Relaxed structures: Y8CP3S4

In Y8CP3S4, one Y atom in 16 (next to 1 C, 2 P and 3 S) was replaced by La, Lu or Bi. All runs used one cell of 32 atoms, in which the atoms and the lattice relaxed.

Y8CP3S4 (R-3m), relaxed in r2SCAN:
{"group": "R-3m", "cell": {"a": 7.835, "c": 19.295}, "sites": [["C", "3a", 0, 0, 0], ["P", "9e", 0, 0.5, 0], ["S", "3b", 0, 0, 0.5], ["S", "9d", 0, 0.5, 0.5], ["Y", "6c", 0, 0, 0.2526], ["Y", "18h", 0.0193, 0.5097, 0.743]]}

Y8CP3S4 (R-3m), relaxed in PBEsol:
{"group": "R-3m", "cell": {"a": 7.743, "c": 19.023}, "sites": [["C", "3a", 0, 0, 0], ["P", "9e", 0, 0.5, 0], ["S", "3b", 0, 0, 0.5], ["S", "9d", 0, 0.5, 0.5], ["Y", "6c", 0, 0, 0.2519], ["Y", "18h", 0.019, 0.5095, 0.7436]]}

Y8CP3S4 (R-3m), relaxed in HSE06:
{"group": "R-3m", "cell": {"a": 7.81, "c": 19.219}, "sites": [["C", "3a", 0, 0, 0], ["P", "9e", 0, 0.5, 0], ["S", "3b", 0, 0, 0.5], ["S", "9d", 0, 0.5, 0.5], ["Y", "6c", 0, 0, 0.2526], ["Y", "18h", 0.0196, 0.5098, 0.7429]]}

La substituting for Y (next to 1 C, 2 P and 3 S) in Y8CP3S4 (R-3m), 1 in 16, relaxed in r2SCAN:
32
Lattice="-7.8682 -0.0023 0.0053 -3.9361 -6.8176 0 -3.9435 -2.2683 12.9233" pbc="T T T"
C -11.8 -6.822 0.024
P -5.905 -3.399 0.018
P -1.971 -3.407 0.001
P -3.945 -0.004 0.018
Y -3.937 -4.675 1.483
Y -6.019 -1.07 1.486
Y -1.856 -1.07 1.483
Y -7.872 -4.545 1.565
S -9.839 -5.691 3.218
S -5.906 -5.68 3.226
S -7.863 -2.269 3.218
S -3.942 -2.269 3.218
Y -11.804 -6.82 4.887
Y -9.714 -3.482 4.939
Y -7.878 -6.684 4.969
Y -6.023 -3.47 4.969
P -11.766 -4.523 6.416
C -7.908 -4.524 6.414
P -9.838 -1.184 6.416
P -5.906 -1.135 6.455
Y -9.727 -5.607 7.921
Y -7.88 -2.408 7.921
La -5.98 -5.637 8.008
Y -3.939 -2.271 8.015
S -11.75 -6.851 9.75
S -7.942 -6.852 9.749
S -9.845 -3.406 9.695
S -5.909 -3.331 9.749
Y -7.885 -4.538 11.373
Y -13.904 -8.024 11.466
Y -9.746 -8.009 11.482
Y -11.812 -4.4 11.466

La substituting for Y (next to 1 C, 2 P and 3 S) in Y8CP3S4 (R-3m), 1 in 16, relaxed in PBEsol:
32
Lattice="-7.7749 -0.0023 0.0051 -3.8895 -6.7368 0 -3.8965 -2.2415 12.7399" pbc="T T T"
C -11.661 -6.741 0.023
P -5.835 -3.358 0.018
P -1.947 -3.367 0.001
P -3.899 -0.005 0.018
Y -3.89 -4.617 1.475
Y -5.946 -1.058 1.476
Y -1.836 -1.059 1.475
Y -7.778 -4.492 1.557
S -9.722 -5.624 3.172
S -5.836 -5.613 3.181
S -7.77 -2.242 3.172
S -3.895 -2.242 3.173
Y -11.664 -6.74 4.804
Y -7.785 -6.608 4.886
Y -9.601 -3.439 4.853
Y -5.949 -3.428 4.886
P -11.628 -4.469 6.325
C -7.812 -4.472 6.324
P -9.723 -1.169 6.325
P -5.836 -1.122 6.363
Y -9.614 -5.542 7.821
Y -7.786 -2.377 7.821
La -5.907 -5.572 7.904
Y -3.893 -2.244 7.916
S -11.61 -6.771 9.611
S -7.848 -6.77 9.609
S -9.728 -3.366 9.557
S -5.84 -3.292 9.609
Y -7.791 -4.484 11.198
Y -13.737 -7.927 11.29
Y -9.629 -7.914 11.314
Y -11.672 -4.35 11.29

La substituting for Y (next to 1 C, 2 P and 3 S) in Y8CP3S4 (R-3m), 1 in 16, relaxed in HSE06:
32
Lattice="-7.8425 -0.0024 0.0052 -3.9233 -6.7954 0 -3.9305 -2.2609 12.8715" pbc="T T T"
C -11.762 -6.8 0.024
P -5.885 -3.388 0.017
P -1.964 -3.396 0.001
P -3.932 -0.005 0.017
Y -3.924 -4.662 1.476
Y -6.001 -1.066 1.479
Y -1.848 -1.066 1.476
Y -7.846 -4.531 1.56
S -9.807 -5.673 3.205
S -5.887 -5.662 3.213
S -7.837 -2.261 3.205
S -3.93 -2.261 3.205
Y -11.767 -6.797 4.868
Y -9.68 -3.472 4.921
Y -7.852 -6.66 4.951
Y -6.005 -3.461 4.951
P -11.728 -4.508 6.39
C -7.881 -4.511 6.389
P -9.807 -1.18 6.39
P -5.887 -1.131 6.429
Y -9.693 -5.588 7.889
Y -7.854 -2.402 7.889
La -5.962 -5.618 7.974
Y -3.927 -2.263 7.984
S -11.711 -6.829 9.711
S -7.916 -6.83 9.709
S -9.814 -3.395 9.656
S -5.89 -3.32 9.709
Y -7.858 -4.524 11.325
Y -13.86 -7.998 11.42
Y -9.712 -7.984 11.436
Y -11.774 -4.384 11.42

Lu substituting for Y (next to 1 C, 2 P and 3 S) in Y8CP3S4 (R-3m), 1 in 16, relaxed in r2SCAN:
32
Lattice="-7.822 0.0014 -0.0031 -3.9098 -6.7719 0 -3.9056 -2.2597 12.8418" pbc="T T T"
P -9.775 -3.385 -0.003
Y -3.909 -4.647 1.469
Y -5.978 -1.063 1.468
Y -1.84 -1.064 1.469
Y -7.82 -4.514 1.555
S -9.775 -5.638 3.216
S -5.864 -5.644 3.211
S -7.824 -2.259 3.216
S -3.906 -2.259 3.217
Y -11.73 -6.771 4.867
Y -7.819 -6.645 4.952
Y -5.974 -3.45 4.952
Y -9.67 -3.446 4.966
P -9.774 -7.901 6.423
P -5.863 -7.878 6.444
C -7.795 -4.529 6.446
P -3.929 -4.527 6.444
Lu -6.013 -5.558 7.847
Y -9.663 -5.583 7.901
Y -7.816 -2.384 7.901
Y -3.908 -2.258 7.98
S -11.746 -6.762 9.612
S -7.788 -6.757 9.607
S -9.772 -3.387 9.63
S -5.862 -3.421 9.607
Y -7.814 -4.518 11.282
Y -13.79 -7.965 11.362
Y -9.652 -7.971 11.358
Y -11.726 -4.391 11.362
P -9.77 -5.65 12.835
P -7.812 -2.258 12.835
C -3.906 -2.259 12.835

Lu substituting for Y (next to 1 C, 2 P and 3 S) in Y8CP3S4 (R-3m), 1 in 16, relaxed in PBEsol:
32
Lattice="-7.7308 0.0013 -0.0026 -3.8643 -6.6931 0 -3.8607 -2.2331 12.662" pbc="T T T"
P -9.662 -3.346 -0.002
Y -3.863 -4.591 1.461
Y -7.729 -4.462 1.547
Y -5.906 -1.052 1.46
Y -1.82 -1.052 1.461
S -9.661 -5.573 3.171
S -5.796 -5.578 3.166
S -7.733 -2.233 3.171
S -3.861 -2.233 3.171
Y -11.594 -6.693 4.786
Y -7.727 -6.569 4.871
Y -9.558 -3.406 4.886
Y -5.903 -3.41 4.871
P -5.796 -1.116 6.333
P -5.795 -7.787 6.353
C -7.706 -4.475 6.355
P -3.882 -4.474 6.353
Y -9.552 -5.518 7.801
Lu -5.938 -5.496 7.752
Y -7.726 -2.355 7.801
Y -3.863 -2.232 7.881
S -11.613 -6.681 9.476
S -7.698 -6.679 9.474
S -5.793 -3.38 9.474
S -9.659 -3.348 9.495
Y -7.724 -4.465 11.111
Y -13.629 -7.872 11.192
Y -9.542 -7.877 11.186
Y -11.59 -4.341 11.192
P -9.657 -5.584 12.656
P -7.721 -2.231 12.656
C -3.861 -2.233 12.655

Lu substituting for Y (next to 1 C, 2 P and 3 S) in Y8CP3S4 (R-3m), 1 in 16, relaxed in HSE06:
32
Lattice="-7.7996 0.001 -0.0023 -3.8989 -6.7531 0 -3.8957 -2.2529 12.7956" pbc="T T T"
P -9.748 -3.376 -0.002
Y -3.898 -4.636 1.463
Y -5.963 -1.059 1.462
Y -1.833 -1.06 1.463
Y -7.798 -4.502 1.551
S -9.748 -5.624 3.203
S -5.847 -5.628 3.2
S -7.801 -2.253 3.203
S -3.896 -2.253 3.204
Y -11.697 -6.753 4.848
Y -7.797 -6.624 4.934
Y -9.638 -3.44 4.946
Y -5.96 -3.441 4.934
P -5.847 -7.862 6.415
C -7.78 -4.512 6.416
P -3.913 -4.512 6.415
P -5.848 -1.126 6.399
Lu -5.991 -5.545 7.824
Y -9.635 -5.565 7.869
Y -7.795 -2.38 7.869
Y -3.898 -2.252 7.952
S -11.711 -6.745 9.581
S -7.772 -6.741 9.578
S -9.745 -3.378 9.596
S -5.846 -3.404 9.578
Y -7.794 -4.504 11.242
Y -13.755 -7.944 11.325
Y -9.625 -7.949 11.322
Y -11.694 -4.375 11.325
P -9.743 -5.633 12.791
P -7.792 -2.252 12.791
C -3.896 -2.253 12.79

Bi substituting for Y (next to 1 C, 2 P and 3 S) in Y8CP3S4 (R-3m), 1 in 16, relaxed in r2SCAN:
32
Lattice="-7.8501 -0.0091 -0.0055 -3.9329 -6.812 0 -3.9187 -2.2789 12.9477" pbc="T T T"
P -9.803 -3.423 0.015
P -5.878 -3.403 0.027
C -7.833 -0.019 0.044
P -3.925 -0.02 0.027
Y -3.919 -4.698 1.48
Y -6.013 -1.07 1.473
Y -1.824 -1.069 1.48
Y -7.843 -4.554 1.575
S -9.813 -5.697 3.237
S -5.882 -5.687 3.249
S -7.839 -2.277 3.237
S -3.913 -2.282 3.231
Y -11.77 -6.829 4.903
Y -7.863 -6.741 4.943
Y -9.684 -3.492 4.932
Y -5.959 -3.444 4.943
C -7.928 -4.505 6.335
P -11.732 -4.536 6.474
P -9.803 -1.195 6.474
P -5.874 -1.15 6.482
Bi -6.241 -5.479 7.57
Y -9.753 -5.668 8.012
Y -7.834 -2.344 8.012
Y -3.925 -2.275 8.081
S -9.789 -3.431 9.718
S -11.694 -6.873 9.787
S -7.889 -6.869 9.795
S -5.861 -3.357 9.795
Y -7.828 -4.563 11.404
Y -13.828 -8.023 11.463
Y -9.716 -8.015 11.51
Y -11.764 -4.449 11.463

Bi substituting for Y (next to 1 C, 2 P and 3 S) in Y8CP3S4 (R-3m), 1 in 16, relaxed in PBEsol:
32
Lattice="-7.7571 -0.0076 -0.0047 -3.8851 -6.7292 0 -3.8731 -2.25 12.7572" pbc="T T T"
P -9.689 -3.379 0.014
P -5.81 -3.363 0.024
C -7.743 -0.016 0.034
P -3.878 -0.016 0.024
Y -3.873 -4.635 1.472
Y -5.936 -1.059 1.467
Y -1.808 -1.058 1.472
Y -7.751 -4.497 1.565
S -9.695 -5.624 3.188
S -5.813 -5.616 3.2
S -7.747 -2.251 3.188
S -3.865 -2.255 3.179
Y -11.626 -6.746 4.81
Y -9.572 -3.446 4.849
Y -7.77 -6.655 4.862
Y -5.892 -3.402 4.862
C -7.829 -4.452 6.258
P -11.599 -4.481 6.376
P -9.689 -1.173 6.376
P -5.806 -1.134 6.386
Bi -6.136 -5.43 7.512
Y -9.63 -5.595 7.903
Y -7.74 -2.321 7.903
Y -3.881 -2.245 7.974
S -11.571 -6.778 9.633
S -7.784 -6.772 9.637
S -9.677 -3.385 9.576
S -5.797 -3.331 9.637
Y -7.743 -4.502 11.226
Y -13.668 -7.927 11.289
Y -9.6 -7.916 11.33
Y -11.624 -4.388 11.289

Bi substituting for Y (next to 1 C, 2 P and 3 S) in Y8CP3S4 (R-3m), 1 in 16, relaxed in HSE06:
32
Lattice="-7.8237 -0.0085 -0.0053 -3.9192 -6.7882 0 -3.9056 -2.2706 12.8963" pbc="T T T"
P -9.771 -3.409 0.014
P -5.859 -3.391 0.026
C -7.807 -0.018 0.041
P -3.912 -0.019 0.026
Y -3.906 -4.684 1.472
Y -5.995 -1.064 1.466
Y -1.816 -1.063 1.472
Y -7.818 -4.537 1.57
S -9.78 -5.675 3.225
S -5.863 -5.666 3.235
S -7.814 -2.269 3.225
S -3.898 -2.275 3.22
Y -11.731 -6.803 4.88
Y -7.837 -6.714 4.924
Y -9.646 -3.482 4.915
Y -5.943 -3.432 4.924
C -7.892 -4.495 6.319
P -11.698 -4.52 6.45
P -9.773 -1.186 6.45
P -5.856 -1.145 6.454
Bi -6.208 -5.467 7.549
Y -9.717 -5.646 7.978
Y -7.807 -2.338 7.978
Y -3.915 -2.265 8.048
S -11.654 -6.848 9.746
S -9.758 -3.417 9.679
S -7.86 -6.841 9.751
S -5.844 -3.349 9.751
Y -13.784 -7.996 11.42
Y -7.804 -4.545 11.358
Y -11.725 -4.429 11.42
Y -9.682 -7.986 11.463
